Relaxed structures: AgAlS2

Hydrostatic pressure was applied to AgAlS2. The atoms and the lattice relaxed at each pressure.

AgAlS2 (I-42d), relaxed in OFR2 (VASP):
{"group": "I-42d", "cell": {"a": 5.675, "c": 10.344}, "sites": [["Ag", "4a", 0, 0, 0], ["Al", "4b", 0, 0, 0.5], ["S", "8d", 0.2088, 0.75, 0.625]]}

AgAlS2 (I-42d), relaxed in HSE12 (VASP):
{"group": "I-42d", "cell": {"a": 5.736, "c": 10.345}, "sites": [["Ag", "4a", 0, 0, 0], ["Al", "4b", 0, 0, 0.5], ["S", "8d", 0.2025, 0.75, 0.625]]}

AgAlS2 (I-42d), relaxed in vdW-DF-cx (SIESTA):
{"group": "I-42d", "cell": {"a": 5.735, "c": 10.38}, "sites": [["Ag", "4a", 0, 0, 0], ["Al", "4b", 0, 0, 0.5], ["S", "8d", 0.2113, 0.75, 0.625]]}

AgAlS2 (I-42d), at 1 GPa, relaxed in HSE06 (VASP):
{"group": "I-42d", "cell": {"a": 5.712, "c": 10.316}, "sites": [["Ag", "4a", 0, 0, 0], ["Al", "4b", 0, 0, 0.5], ["S", "8d", 0.2043, 0.75, 0.625]]}

AgAlS2 (I-42d), at 1 GPa, relaxed in PBEsol (VASP):
{"group": "I-42d", "cell": {"a": 5.606, "c": 10.39}, "sites": [["Ag", "4a", 0, 0, 0], ["Al", "4b", 0, 0, 0.5], ["S", "8d", 0.2133, 0.75, 0.625]]}

AgAlS2 (I-42d), at 1 GPa, relaxed in OFR2 (VASP):
{"group": "I-42d", "cell": {"a": 5.654, "c": 10.284}, "sites": [["Ag", "4a", 0, 0, 0], ["Al", "4b", 0, 0, 0.5], ["S", "8d", 0.2094, 0.75, 0.625]]}

AgAlS2 (I-42d), at 1 GPa, relaxed in HSE12 (VASP):
{"group": "I-42d", "cell": {"a": 5.71, "c": 10.297}, "sites": [["Ag", "4a", 0, 0, 0], ["Al", "4b", 0, 0, 0.5], ["S", "8d", 0.2035, 0.75, 0.625]]}

AgAlS2 (I-42d), at 1 GPa, relaxed in vdW-DF-cx (SIESTA):
{"group": "I-42d", "cell": {"a": 5.715, "c": 10.303}, "sites": [["Ag", "4a", 0, 0, 0], ["Al", "4b", 0, 0, 0.5], ["S", "8d", 0.212, 0.75, 0.625]]}

AgAlS2 (I-42d), at 2 GPa, relaxed in HSE06 (VASP):
{"group": "I-42d", "cell": {"a": 5.69, "c": 10.257}, "sites": [["Ag", "4a", 0, 0, 0], ["Al", "4b", 0, 0, 0.5], ["S", "8d", 0.2051, 0.75, 0.625]]}

AgAlS2 (I-42d), at 2 GPa, relaxed in PBEsol (VASP):
{"group": "I-42d", "cell": {"a": 5.586, "c": 10.336}, "sites": [["Ag", "4a", 0, 0, 0], ["Al", "4b", 0, 0, 0.5], ["S", "8d", 0.2138, 0.75, 0.625]]}

AgAlS2 (I-42d), at 2 GPa, relaxed in r2SCAN (VASP):
{"group": "I-42d", "cell": {"a": 5.68, "c": 10.222}, "sites": [["Ag", "4a", 0, 0, 0], ["Al", "4b", 0, 0, 0.5], ["S", "8d", 0.2063, 0.75, 0.625]]}

AgAlS2 (I-42d), at 2 GPa, relaxed in OFR2 (VASP):
{"group": "I-42d", "cell": {"a": 5.636, "c": 10.224}, "sites": [["Ag", "4a", 0, 0, 0], ["Al", "4b", 0, 0, 0.5], ["S", "8d", 0.21, 0.75, 0.625]]}

AgAlS2 (I-42d), at 2 GPa, relaxed in HSE12 (VASP):
{"group": "I-42d", "cell": {"a": 5.688, "c": 10.238}, "sites": [["Ag", "4a", 0, 0, 0], ["Al", "4b", 0, 0, 0.5], ["S", "8d", 0.2043, 0.75, 0.625]]}

AgAlS2 (I-42d), at 2 GPa, relaxed in vdW-DF-cx (SIESTA):
{"group": "I-42d", "cell": {"a": 5.696, "c": 10.231}, "sites": [["Ag", "4a", 0, 0, 0], ["Al", "4b", 0, 0, 0.5], ["S", "8d", 0.2126, 0.75, 0.625]]}

AgAlS2 (I-42d), at 3 GPa, relaxed in HSE06 (VASP):
{"group": "I-42d", "cell": {"a": 5.67, "c": 10.199}, "sites": [["Ag", "4a", 0, 0, 0], ["Al", "4b", 0, 0, 0.5], ["S", "8d", 0.2059, 0.75, 0.625]]}

AgAlS2 (I-42d), at 3 GPa, relaxed in PBEsol (VASP):
{"group": "I-42d", "cell": {"a": 5.568, "c": 10.282}, "sites": [["Ag", "4a", 0, 0, 0], ["Al", "4b", 0, 0, 0.5], ["S", "8d", 0.2143, 0.75, 0.625]]}

AgAlS2 (I-42d), at 3 GPa, relaxed in r2SCAN (VASP):
{"group": "I-42d", "cell": {"a": 5.661, "c": 10.164}, "sites": [["Ag", "4a", 0, 0, 0], ["Al", "4b", 0, 0, 0.5], ["S", "8d", 0.207, 0.75, 0.625]]}

AgAlS2 (I-42d), at 3 GPa, relaxed in LDA (GPAW):
{"group": "I-42d", "cell": {"a": 5.502, "c": 10.269}, "sites": [["Ag", "4a", 0, 0, 0], ["Al", "4b", 0, 0, 0.5], ["S", "8d", 0.2165, 0.75, 0.625]]}

AgAlS2 (I-42d), at 3 GPa, relaxed in OFR2 (VASP):
{"group": "I-42d", "cell": {"a": 5.619, "c": 10.164}, "sites": [["Ag", "4a", 0, 0, 0], ["Al", "4b", 0, 0, 0.5], ["S", "8d", 0.2105, 0.75, 0.625]]}

AgAlS2 (I-42d), at 3 GPa, relaxed in HSE12 (VASP):
{"group": "I-42d", "cell": {"a": 5.668, "c": 10.179}, "sites": [["Ag", "4a", 0, 0, 0], ["Al", "4b", 0, 0, 0.5], ["S", "8d", 0.2051, 0.75, 0.625]]}

AgAlS2 (I-42d), at 3 GPa, relaxed in vdW-DF-cx (SIESTA):
{"group": "I-42d", "cell": {"a": 5.682, "c": 10.152}, "sites": [["Ag", "4a", 0, 0, 0], ["Al", "4b", 0, 0, 0.5], ["S", "8d", 0.213, 0.75, 0.625]]}
